Relaxed structures: SnGe

In SnGe, every Sn atom was replaced by Si, In or Pb. Each began in the structure of SnGe, and the atoms and the lattice relaxed within its symmetry.

PbGe (I-4m2), held on the lattice of SnGe, relaxed in PBEsol:
{"group": "I-4m2", "cell": {"a": 5.433, "c": 3.064}, "sites": [["Ge", "2c", 0, 0.5, 0.25], ["Pb", "2a", 0, 0, 0]]}
